Relaxed structures: MoTe2

One point defect at a time was put into a sheet of MoTe2: Mo vacancy; Te vacancy. The perfect cell has 36 atoms. Its lattice was held, and the atoms relaxed.

A neutral Mo vacancy in a sheet of MoTe2, 36-atom cell, spin-polarized, relaxed in PBE (GPAW):
35
Lattice="0 12.2798 0 -10.6346 -6.1399 0 0 0 16.634" pbc="T T F"
Te -7.066 -2.033 6.496
Te -3.518 -2.031 6.507
Te -8.862 0.993 6.507
Te -5.291 1.039 6.507
Te -7.116 4.109 6.507
Te -3.569 4.107 6.496
Te -1.772 7.133 6.507
Te -5.344 7.179 6.507
Te 0 10.205 6.496
Te -8.953 -5.064 6.552
Te -1.682 1.076 6.552
Te 0 3.988 6.552
Mo -7.091 -4.048 8.317
Mo -8.823 -1.047 8.317
Mo -5.292 -1.008 8.317
Mo -7.09 2.047 8.317
Mo -3.544 2.092 8.317
Mo -8.902 5.095 8.317
Mo -5.343 5.131 8.317
Mo -1.811 5.093 8.317
Mo -3.545 8.187 8.317
Mo 0 8.157 8.317
Mo -1.733 11.234 8.317
Te -8.953 -5.064 10.082
Te -7.066 -2.033 10.138
Te -3.518 -2.031 10.127
Te -8.862 0.993 10.127
Te -5.291 1.039 10.127
Te -1.682 1.076 10.082
Te 0 3.988 10.082
Te -7.116 4.109 10.127
Te -3.569 4.107 10.138
Te -1.772 7.133 10.127
Te -5.344 7.179 10.127
Te 0 10.205 10.138

A neutral Te vacancy in a sheet of MoTe2, 36-atom cell, relaxed in PBE (GPAW):
35
Lattice="0 12.2798 0 -10.6346 -6.1399 0 0 0 16.634" pbc="T T F"
Te -10.585 -2.155 6.523
Te -7.139 -2.155 6.523
Te -3.513 -2.028 6.504
Te -8.862 0.986 6.504
Te -5.317 1.023 6.479
Te -1.654 1.035 6.523
Te -3.577 4.112 6.504
Te -10.565 4.19 6.523
Te -7.159 4.19 6.523
Te -5.436 7.175 6.523
Te -1.772 7.163 6.479
Mo -8.862 -1.079 8.323
Mo -5.327 -1.031 8.288
Mo -1.724 -0.996 8.323
Mo -3.533 2.042 8.288
Mo -10.633 2.059 8.288
Mo -7.092 2.059 8.288
Mo -5.365 5.144 8.323
Mo -1.762 5.108 8.288
Mo -3.557 8.182 8.288
Mo -10.514 -4.163 8.384
Mo -7.21 -4.163 8.384
Mo -8.862 5.256 8.384
Te -7.076 -2.079 10.123
Te -3.54 -2.044 10.085
Te -8.862 1.018 10.085
Te -5.317 1.023 10.086
Te -1.752 1.052 10.123
Te -10.6 4.097 10.123
Te -7.125 4.097 10.123
Te -3.549 4.096 10.085
Te -0.014 4.061 10.123
Te -5.338 7.192 10.123
Te -1.772 7.163 10.086
Te -8.862 -5.117 10.287
